Relaxed structures: ZrSnSe2S2

Sheets with different numbers of (001) layers were taken from layered ZrSnSe2S2, stacked as in the bulk. Indices refer to the conventional cell of the ordered crystal (P2/m). Each sheet stands free in vacuum, and its atoms and in-plane lattice relaxed.

ZrSnSe2S2 (P2/m), relaxed in PBE+D3(BJ) (VASP):
{"group": "P2/m", "cell": {"a": 6.58, "b": 3.695, "c": 11.828, "beta": 91.35}, "sites": [["S", "2m", 0.3208, 0, 0.116], ["S", "2n", 0.1603, 0.5, 0.8769], ["Se", "2m", 0.3518, 0, 0.6252], ["Se", "2n", 0.1898, 0.5, 0.3785], ["Sn", "2m", 0.011, 0, 0.7437], ["Zr", "2n", 0.4997, 0.5, 0.7788]]}

A sheet of ZrSnSe2S2 (P2/m), 1 layer, relaxed in PBE+D3(BJ) (VASP):
6
Lattice="6.5905 0 0 0 3.6741 0 0 0 16.1045" pbc="T T F"
Se 4.233 0 6.535
Se 1.262 1.837 6.484
Sn 6.513 0 7.923
Zr 3.293 1.837 8.39
S 5.562 1.837 9.518
S 2.13 0 9.624

A sheet of ZrSnSe2S2 (P2/m), 2 layers, relaxed in PBE+D3(BJ) (VASP):
12
Lattice="6.5795 0 0 0 3.6839 0 0 0 21.9519" pbc="T T F"
Se 4.226 0 6.512
Se 1.246 1.842 6.475
Sn 6.501 0 7.901
Zr 3.307 1.842 8.361
S 5.574 1.842 9.497
S 2.146 0 9.59
S 4.573 0 12.361
S 1.145 1.842 12.455
Zr 3.412 1.842 13.591
Sn 0.218 0 14.051
Se 2.493 0 15.44
Se 5.474 1.842 15.477

A sheet of ZrSnSe2S2 (P2/m), 3 layers, relaxed in PBE+D3(BJ) (VASP):
18
Lattice="6.5797 0 0 0 3.6891 0 0 0 27.9283" pbc="T T F"
Se 4.225 0 6.503
Se 1.249 1.845 6.463
Sn 6.502 0 7.888
Zr 3.306 1.845 8.352
S 5.573 1.845 9.483
S 2.144 0 9.579
S 4.575 0 12.341
S 1.16 1.845 12.43
Zr 3.424 1.845 13.586
Sn 0.222 0 14.011
Se 2.496 0 15.408
Se 5.509 1.845 15.452
Se 1.494 1.845 18.348
Se 4.5 0 18.402
Sn 0.198 0 19.797
Zr 3.56 1.845 20.229
S 5.824 1.845 21.38
S 2.41 0 21.476
